Relaxed structures: Hf3CN2

Films of Hf3CN2 with (10-10) faces were cut to different thicknesses. Each has the bulk's composition, and bare surfaces. Indices refer to the conventional cell of the ordered crystal (P-3m1). On the cubic axes of the simpler crystal in which C and N aren't told apart, (10-10) is of the type {211}. The in-plane lattice was held at the bulk's, and all atoms relaxed.

The (10-10) surface of Hf3CN2 (P-3m1), 5.6 Å film, relaxed in PBE (Quantum ESPRESSO):
12
Lattice="3.2432 0 0 0 7.9247 0 0 0 17.6748" pbc="T T F"
Hf 0 2.536 6.728
N 0 6.725 6.729
C 1.622 3.801 7.436
Hf 1.622 7.755 7.381
Hf 0 5.241 8.186
N 0 1.309 8.406
N 1.622 6.615 9.268
Hf 1.622 2.683 9.489
C 0 4.123 10.239
Hf 0 0.17 10.294
N 1.622 1.199 10.946
Hf 1.622 5.389 10.947

The (10-10) surface of Hf3CN2 (P-3m1), 8.4 Å film, relaxed in PBE (Quantum ESPRESSO):
18
Lattice="3.2432 0 0 0 7.9247 0 0 0 20.4797" pbc="T T F"
Hf 0 2.558 6.69
N 0 6.692 6.747
Hf 1.622 7.738 7.349
C 1.622 3.809 7.421
Hf 0 5.22 8.242
N 0 1.312 8.397
N 1.622 6.66 9.286
Hf 1.622 2.634 9.397
Hf 0 0 10.24
C 0 3.962 10.24
Hf 1.622 5.29 11.083
N 1.622 1.265 11.193
N 0 6.613 12.083
Hf 0 2.705 12.238
Hf 1.622 0.186 13.131
C 1.622 4.115 13.059
N 0 1.233 13.733
Hf 0 5.367 13.79

The (10-10) surface of Hf3CN2 (P-3m1), 11.2 Å film, relaxed in PBE (Quantum ESPRESSO):
24
Lattice="3.2432 0 0 0 7.9247 0 0 0 23.2846" pbc="T T F"
Hf 0 2.572 6.679
N 0 6.696 6.747
Hf 1.622 7.751 7.323
C 1.622 3.822 7.41
Hf 0 5.233 8.26
N 0 1.304 8.391
N 1.622 6.657 9.287
Hf 1.622 2.646 9.378
C 0 3.971 10.235
Hf 0 7.92 10.205
Hf 1.622 5.254 11.148
N 1.622 1.264 11.193
Hf 0 2.671 12.136
N 0 6.661 12.092
C 1.622 3.953 13.049
Hf 1.622 0.005 13.08
Hf 0 5.279 13.907
N 0 1.268 13.997
N 1.622 6.621 14.893
Hf 1.622 2.691 15.025
C 0 4.103 15.874
Hf 0 0.173 15.961
N 1.622 1.228 16.538
Hf 1.622 5.352 16.606
